Relaxed structures: Sr2CuP2O8

In Sr2CuP2O8, one P atom in 4 was replaced by Si, Ge or As. All runs used one cell of 26 atoms, in which the atoms and the lattice relaxed.

Sr2CuP2O8 (C2/m), spin-polarized, not the ground state, relaxed in PBEsol:
{"group": "C2/m", "cell": {"a": 11.494, "b": 5.071, "c": 6.553, "beta": 106.54}, "sites": [["Cu", "2a", 0, 0, 0], ["O", "4i", 0.0483, 0.5, 0.332], ["O", "4i", 0.2276, 0, 0.6385], ["O", "8j", 0.1308, 0.2532, 0.0599], ["P", "4i", 0.1425, 0.5, 0.2093], ["Sr", "4i", 0.1715, 0.5, 0.7165]]}

Si substituting for P in Sr2CuP2O8 (C2/m), 1 in 4, spin-polarized, not the ground state, relaxed in PBEsol:
26
Lattice="5.7571 -2.5185 -0.052 3.8372 2.5154 6.3148 -1.9148 -5.0288 6.3641" pbc="T T T"
Cu 5.736 -2.514 -0.037
O 2.463 -2.527 2.228
O 1.34 -0.002 4.047
O 3.917 -5.025 4.192
O 4.005 -0.001 4.162
Sr 0.611 -2.434 4.549
Sr 6.348 -0.083 4.452
P 2.617 -5.032 4.974
Si 2.653 0.002 5.005
O 2.483 -6.273 5.938
O 2.476 -3.791 5.94
O 2.467 -1.294 6.038
O 8.227 -1.225 5.991
Cu 3.812 -2.519 6.326
O 5.194 -3.779 6.639
O -0.555 -3.76 6.692
O 5.166 -1.255 6.699
O 5.168 1.257 6.716
P 5.066 -5.03 7.593
P 5.047 -0.004 7.652
Sr 7.121 -2.515 8.05
Sr 1.326 -5.03 8.216
O 3.769 -5.029 8.372
O 6.297 -5.023 8.513
O 3.77 -0.016 8.467
O 5.226 -2.515 10.37

Si substituting for P in Sr2CuP2O8 (C2/m), 1 in 4, spin-polarized, not the ground state, relaxed in r2SCAN:
26
Lattice="5.7802 -2.5227 -0.0456 3.8592 2.518 6.3405 -1.9147 -5.0359 6.384" pbc="T T T"
Cu 5.759 -2.52 -0.031
O 2.459 -2.533 2.232
O 1.365 -0.001 4.066
O 3.929 -5.035 4.222
O 4.016 0.005 4.194
Sr 6.377 -0.078 4.476
Sr 0.619 -2.444 4.562
P 2.634 -5.041 5
Si 2.666 0.003 5.026
O 2.51 -6.277 5.958
O 2.502 -3.804 5.956
O 8.278 -1.233 6.014
O 2.496 -1.291 6.051
Cu 3.835 -2.522 6.349
O -0.559 -3.759 6.723
O 5.213 -3.792 6.674
O 5.189 -1.251 6.732
O 5.188 1.25 6.753
P 5.094 -5.037 7.621
P 5.076 -0.007 7.68
Sr 7.157 -2.522 8.09
Sr 1.34 -5.036 8.247
O 3.803 -5.036 8.396
O 6.317 -5.029 8.538
O 3.803 -0.02 8.488
O 5.274 -2.524 10.424

Si substituting for P in Sr2CuP2O8 (C2/m), 1 in 4, spin-polarized, not the ground state, relaxed in HSE06:
26
Lattice="5.7931 -2.5124 -0.0677 3.8655 2.5567 6.3932 -1.9453 -5.0204 6.4168" pbc="T T T"
Cu 5.778 -2.504 -0.05
O 2.453 -2.441 2.232
O 1.359 0.09 4.13
O 3.925 -5.059 4.215
O 4.009 0.019 4.225
Sr 6.363 -0.049 4.487
Sr 0.612 -2.361 4.597
P 2.63 -5.046 4.991
Si 2.668 0.037 5.072
O 2.462 -3.803 5.897
O 2.546 -6.277 5.991
O 8.35 -1.144 6.025
O 2.458 -1.217 6.103
Cu 3.817 -2.483 6.379
O 5.204 -3.794 6.694
O -0.631 -3.775 6.785
O 5.215 -1.186 6.826
O 5.147 1.318 6.795
P 5.074 -5.012 7.643
P 5.076 0.052 7.744
Sr 7.164 -2.519 8.117
Sr 1.334 -4.996 8.316
O 3.795 -4.997 8.436
O 6.311 -5.042 8.531
O 3.808 0.059 8.559
O 5.283 -2.584 10.471

Ge substituting for P in Sr2CuP2O8 (C2/m), 1 in 4, spin-polarized, not the ground state, relaxed in PBEsol:
26
Lattice="5.7927 -2.5378 -0.0833 3.822 2.5236 6.3288 -1.9553 -5.0551 6.4115" pbc="T T T"
Cu 5.767 -2.509 -0.034
O 2.465 -2.536 2.22
O 1.201 -0.014 4.022
O 4.062 0.018 4.054
O 3.921 -5.056 4.197
Sr 6.371 -0.083 4.425
Sr 0.571 -2.465 4.579
P 2.621 -5.061 4.98
Ge 2.643 0.001 5.007
O 2.481 -6.297 5.948
O 2.483 -3.827 5.956
O 2.43 -1.373 6.142
O 8.205 -1.18 6.072
Cu 3.808 -2.563 6.374
O -0.572 -3.772 6.729
O 5.212 -3.806 6.661
O 5.133 -1.264 6.719
O 5.126 1.251 6.736
P 5.084 -5.066 7.608
P 5.022 -0.011 7.678
Sr 7.125 -2.526 8.072
Sr 1.325 -5.069 8.176
O 3.778 -5.067 8.373
O 6.307 -5.065 8.536
O 3.752 -0.033 8.505
O 5.214 -2.531 10.394

Ge substituting for P in Sr2CuP2O8 (C2/m), 1 in 4, spin-polarized, not the ground state, relaxed in HSE06:
26
Lattice="5.8327 -2.5626 -0.0847 3.8302 2.5078 6.3938 -1.9566 -5.0758 6.4964" pbc="T T T"
Cu 5.804 -2.544 -0.037
O 2.479 -2.623 2.211
O 1.231 -0.093 4.068
O 4.068 0.002 4.11
O 3.92 -5.037 4.254
Sr 6.402 -0.11 4.477
Sr 0.546 -2.51 4.62
P 2.64 -5.066 5.054
Ge 2.652 -0.011 5.054
O 2.506 -6.301 5.97
O 2.559 -3.838 6.054
O 8.221 -1.262 6.108
O 2.517 -1.426 6.171
Cu 3.837 -2.598 6.448
O 5.198 -3.827 6.766
O 5.111 -1.325 6.797
O 5.157 1.177 6.836
O -0.556 -3.759 6.853
P 5.117 -5.098 7.709
P 5.047 -0.061 7.754
Sr 7.196 -2.539 8.161
Sr 1.337 -5.124 8.287
O 3.821 -5.111 8.475
O 6.33 -5.039 8.628
O 3.79 -0.094 8.586
O 5.232 -2.479 10.57

As substituting for P in Sr2CuP2O8 (C2/m), 1 in 4, spin-polarized, not the ground state, relaxed in PBEsol:
26
Lattice="5.7819 -2.5581 -0.032 3.8765 2.5563 6.2953 -1.9039 -5.1148 6.3281" pbc="T T T"
O 2.453 -2.547 2.27
O 1.277 -0.001 3.961
O 4.028 0.013 4.086
O 3.956 -5.125 4.198
Sr 0.602 -2.587 4.522
Sr 6.411 0.027 4.473
P 2.645 -5.116 4.97
As 2.621 -0.001 4.983
O 2.495 -6.361 5.914
O 2.502 -3.869 5.909
O 2.448 -1.357 6.024
O 8.22 -1.205 5.998
Cu 3.882 -7.644 6.332
Cu 3.89 -2.588 6.327
O 5.3 -3.86 6.676
O -0.486 -3.812 6.697
O 5.252 -1.256 6.682
O 5.247 1.252 6.67
P 5.15 -5.117 7.61
P 5.113 0 7.618
Sr 1.379 -5.126 8.032
Sr 7.131 -2.548 8.09
O 3.828 -5.115 8.363
O 3.804 -0.004 8.397
O 6.349 -5.126 8.577
O 5.312 -2.559 10.309

As substituting for P in Sr2CuP2O8 (C2/m), 1 in 4, spin-polarized, not the ground state, relaxed in r2SCAN:
26
Lattice="5.8027 -2.5628 -0.0302 3.8926 2.561 6.3207 -1.9088 -5.1244 6.3518" pbc="T T T"
O 2.451 -2.552 2.271
O 1.293 0 3.985
O 4.03 0.014 4.117
O 3.961 -5.136 4.225
Sr 0.605 -2.593 4.537
Sr 6.432 0.029 4.493
P 2.657 -5.126 4.995
As 2.628 0 5.004
O 2.516 -6.366 5.931
O 2.524 -3.884 5.925
O 2.469 -1.351 6.033
O 8.262 -1.217 6.012
Cu 3.897 -7.659 6.359
Cu 3.907 -2.592 6.351
O 5.311 -3.875 6.71
O -0.496 -3.812 6.732
O 5.265 -1.251 6.716
O 5.259 1.247 6.706
P 5.171 -5.126 7.638
P 5.136 -0.001 7.646
Sr 1.387 -5.134 8.067
Sr 7.161 -2.554 8.124
O 3.855 -5.122 8.388
O 3.832 -0.005 8.42
O 6.364 -5.135 8.601
O 5.346 -2.564 10.362

As substituting for P in Sr2CuP2O8 (C2/m), 1 in 4, spin-polarized, not the ground state, relaxed in HSE06:
26
Lattice="5.8095 -2.5676 -0.0362 3.8902 2.5644 6.3607 -1.9168 -5.1327 6.3982" pbc="T T T"
O 2.456 -2.556 2.274
O 1.283 0.001 4.03
O 4.016 0.016 4.135
O 3.95 -5.146 4.243
Sr 6.423 0.028 4.513
Sr 0.591 -2.598 4.568
P 2.653 -5.136 5.024
As 2.623 0 5.031
O 2.523 -6.374 5.956
O 2.533 -3.895 5.95
O 8.275 -1.225 6.027
O 2.477 -1.349 6.051
Cu 3.897 -7.672 6.401
Cu 3.906 -2.597 6.392
O 5.302 -3.885 6.769
O -0.511 -3.814 6.793
O 5.254 -1.25 6.775
O 5.249 1.245 6.764
P 5.172 -5.136 7.69
P 5.136 -0.001 7.699
Sr 1.394 -5.143 8.118
Sr 7.171 -2.557 8.173
O 3.862 -5.133 8.449
O 3.839 -0.005 8.483
O 6.366 -5.145 8.644
O 5.337 -2.57 10.442
